Relaxed structures: SiO2

A uniaxial stress strained SiO2 along [110]. Positive strain is tensile. The atoms and the rest of the lattice relaxed, so that the only stress is the imposed one.

SiO2 (P213), -2.4% uniaxial strain along [110], relaxed in PBEsol (VASP):
{"group": "P2_1", "cell": {"a": 7.067, "b": 7.162, "c": 7.068, "beta": 91.04}, "sites": [["O", "2a", 0.0795, 0.1311, 0.5425], ["O", "2a", 0.0909, 0.3512, 0.8444], ["O", "2a", 0.1193, 0.5439, 0.1593], ["O", "2a", 0.2183, 0.8339, 0.367], ["O", "2a", 0.293, 0.6587, 0.8489], ["O", "2a", 0.3927, 0.1602, 0.3511], ["O", "2a", 0.3951, 0.9658, 0.6687], ["O", "2a", 0.4134, 0.3546, 0.0318], ["Si", "2a", 0.04, 0.7157, 0.2837], ["Si", "2a", 0.23, 0.4787, 0.9718], ["Si", "2a", 0.271, 0.0233, 0.4823], ["Si", "2a", 0.4715, 0.7828, 0.7816]]}

SiO2 (P213), -1.2% uniaxial strain along [110], relaxed in PBEsol (VASP):
{"group": "P2_1", "cell": {"a": 7.121, "b": 7.169, "c": 7.121, "beta": 90.52}, "sites": [["O", "2a", 0.0395, 0.1426, 0.9118], ["O", "2a", 0.1459, 0.3413, 0.2046], ["O", "2a", 0.1523, 0.6493, 0.4041], ["O", "2a", 0.1593, 0.9542, 0.6152], ["O", "2a", 0.3359, 0.0406, 0.1077], ["O", "2a", 0.3513, 0.3446, 0.8957], ["O", "2a", 0.3634, 0.6628, 0.7105], ["O", "2a", 0.4548, 0.8648, 0.4155], ["Si", "2a", 0.0241, 0.5207, 0.2697], ["Si", "2a", 0.2198, 0.2191, 0.0287], ["Si", "2a", 0.2812, 0.7817, 0.5347], ["Si", "2a", 0.4814, 0.4784, 0.7702]]}

SiO2 (P213), +1.2% uniaxial strain along [110], relaxed in PBEsol (VASP):
{"group": "P2_1", "cell": {"a": 7.233, "b": 7.186, "c": 7.233, "beta": 90.45}, "sites": [["O", "2a", 0.0931, 0.6368, 0.057], ["O", "2a", 0.0992, 0.8564, 0.3511], ["O", "2a", 0.113, 0.0561, 0.6542], ["O", "2a", 0.198, 0.3412, 0.8652], ["O", "2a", 0.3069, 0.1551, 0.3577], ["O", "2a", 0.393, 0.4485, 0.1584], ["O", "2a", 0.3941, 0.6489, 0.8544], ["O", "2a", 0.4036, 0.8571, 0.5522], ["Si", "2a", 0.028, 0.2237, 0.7766], ["Si", "2a", 0.2316, 0.9824, 0.4799], ["Si", "2a", 0.2688, 0.5185, 0.9844], ["Si", "2a", 0.4768, 0.2756, 0.2758]]}

SiO2 (P213), +2.4% uniaxial strain along [110], relaxed in PBEsol (VASP):
{"group": "P2_1", "cell": {"a": 7.285, "b": 7.192, "c": 7.285, "beta": 90.98}, "sites": [["O", "2a", 0.095, 0.8653, 0.3496], ["O", "2a", 0.0964, 0.6333, 0.0677], ["O", "2a", 0.1162, 0.066, 0.6488], ["O", "2a", 0.1948, 0.34, 0.873], ["O", "2a", 0.3173, 0.1503, 0.3559], ["O", "2a", 0.3891, 0.6479, 0.8587], ["O", "2a", 0.3948, 0.8515, 0.5559], ["O", "2a", 0.3979, 0.4455, 0.1592], ["Si", "2a", 0.028, 0.2267, 0.7751], ["Si", "2a", 0.232, 0.9849, 0.4789], ["Si", "2a", 0.2688, 0.5168, 0.9901], ["Si", "2a", 0.4838, 0.2718, 0.2734]]}

SiO2 (P213), +2.4% uniaxial strain along [110], other dimensions held, relaxed in PBEsol (VASP):
{"group": "P2_1", "cell": {"a": 7.262, "b": 7.175, "c": 7.262, "beta": 91.36}, "sites": [["O", "2a", 0.0756, 0.9209, 0.3324], ["O", "2a", 0.0919, 0.0896, 0.6535], ["O", "2a", 0.1519, 0.6572, 0.0906], ["O", "2a", 0.1689, 0.3265, 0.9232], ["O", "2a", 0.3355, 0.8289, 0.5735], ["O", "2a", 0.3436, 0.1604, 0.4057], ["O", "2a", 0.407, 0.5927, 0.8452], ["O", "2a", 0.4251, 0.4238, 0.1659], ["Si", "2a", 0.0077, 0.2478, 0.7861], ["Si", "2a", 0.214, 0.0007, 0.4919], ["Si", "2a", 0.2858, 0.5009, 0.0058], ["Si", "2a", 0.4939, 0.7507, 0.7142]]}
